Relaxed structures: LaPbAlNbO6

Biaxial strain was applied to LaPbAlNbO6 in the (001) plane. Positive strain is tensile. The atoms and the rest of the lattice relaxed, so that the only stress is the imposed one.

LaPbAlNbO6 (F-43m), -1.5% biaxial strain in the (001) plane, relaxed in r2SCAN:
{"group": "I-4m2", "cell": {"a": 5.467, "c": 7.975}, "sites": [["Al", "2d", 0, 0.5, 0.75], ["La", "2b", 0, 0, 0.5], ["Nb", "2c", 0, 0.5, 0.25], ["O", "4f", 0, 0.5, 0.5072], ["O", "8h", 0.2415, 0.2585, 0.75], ["Pb", "2a", 0, 0, 0]]}

LaPbAlNbO6 (F-43m), -1.5% biaxial strain in the (001) plane, relaxed in PBE:
{"group": "F222", "cell": {"a": 7.785, "b": 7.786, "c": 8.031}, "sites": [["Al", "4c", 0.25, 0.25, 0.25], ["La", "4b", 0, 0, 0.5], ["Nb", "4d", 0.25, 0.25, 0.75], ["O", "8h", 0.25, 0.25, 0.0064], ["O", "8i", 0.25, 0.0081, 0.25], ["O", "8j", 0.0081, 0.25, 0.25], ["Pb", "4a", 0, 0, 0]]}

LaPbAlNbO6 (F-43m), -3% biaxial strain in the (001) plane, relaxed in r2SCAN:
{"group": "I-4m2", "cell": {"a": 5.383, "c": 8.103}, "sites": [["Al", "2d", 0, 0.5, 0.75], ["La", "2b", 0, 0, 0.5], ["Nb", "2c", 0, 0.5, 0.25], ["O", "4f", 0, 0.5, 0.506], ["O", "8h", 0.2406, 0.2594, 0.75], ["Pb", "2a", 0, 0, 0]]}

LaPbAlNbO6 (F-43m), -3% biaxial strain in the (001) plane, relaxed in PBE:
{"group": "F222", "cell": {"a": 7.666, "b": 7.667, "c": 8.165}, "sites": [["Al", "4c", 0.25, 0.25, 0.25], ["La", "4b", 0, 0, 0.5], ["Nb", "4d", 0.25, 0.25, 0.75], ["O", "8h", 0.25, 0.25, 0.0051], ["O", "8i", 0.25, 0.0089, 0.25], ["O", "8j", 0.0089, 0.25, 0.25], ["Pb", "4a", 0, 0, 0]]}

LaPbAlNbO6 (F-43m), -4.5% biaxial strain in the (001) plane, relaxed in r2SCAN:
{"group": "I-4m2", "cell": {"a": 5.3, "c": 8.231}, "sites": [["Al", "2d", 0, 0.5, 0.75], ["La", "2b", 0, 0, 0.5], ["Nb", "2c", 0, 0.5, 0.25], ["O", "4f", 0, 0.5, 0.5041], ["O", "8h", 0.2397, 0.2603, 0.75], ["Pb", "2a", 0, 0, 0]]}

LaPbAlNbO6 (F-43m), -4.5% biaxial strain in the (001) plane, relaxed in PBE:
{"group": "F222", "cell": {"a": 7.548, "b": 7.549, "c": 8.304}, "sites": [["Al", "4c", 0.25, 0.25, 0.25], ["La", "4b", 0, 0, 0.5], ["Nb", "4d", 0.25, 0.25, 0.75], ["O", "8h", 0.25, 0.25, 0.0031], ["O", "8i", 0.25, 0.0098, 0.25], ["O", "8j", 0.0098, 0.25, 0.25], ["Pb", "4a", 0, 0, 0]]}

LaPbAlNbO6 (F-43m), -4.5% biaxial strain in the (001) plane, other dimensions held, relaxed in r2SCAN:
{"group": "I-4m2", "cell": {"a": 5.3, "c": 7.849}, "sites": [["Al", "2d", 0, 0.5, 0.75], ["La", "2b", 0, 0, 0.5], ["Nb", "2c", 0, 0.5, 0.25], ["O", "4f", 0, 0.5, 0.508], ["O", "8h", 0.2401, 0.2599, 0.75], ["Pb", "2a", 0, 0, 0]]}

LaPbAlNbO6 (F-43m), -4.5% biaxial strain in the (001) plane, other dimensions held, relaxed in PBE:
{"group": "F222", "cell": {"a": 7.548, "b": 7.549, "c": 7.903}, "sites": [["Al", "4c", 0.25, 0.25, 0.25], ["La", "4b", 0, 0, 0.5], ["Nb", "4d", 0.25, 0.25, 0.75], ["O", "8h", 0.25, 0.25, 0.0073], ["O", "8i", 0.25, 0.0095, 0.25], ["O", "8j", 0.0095, 0.25, 0.25], ["Pb", "4a", 0, 0, 0]]}
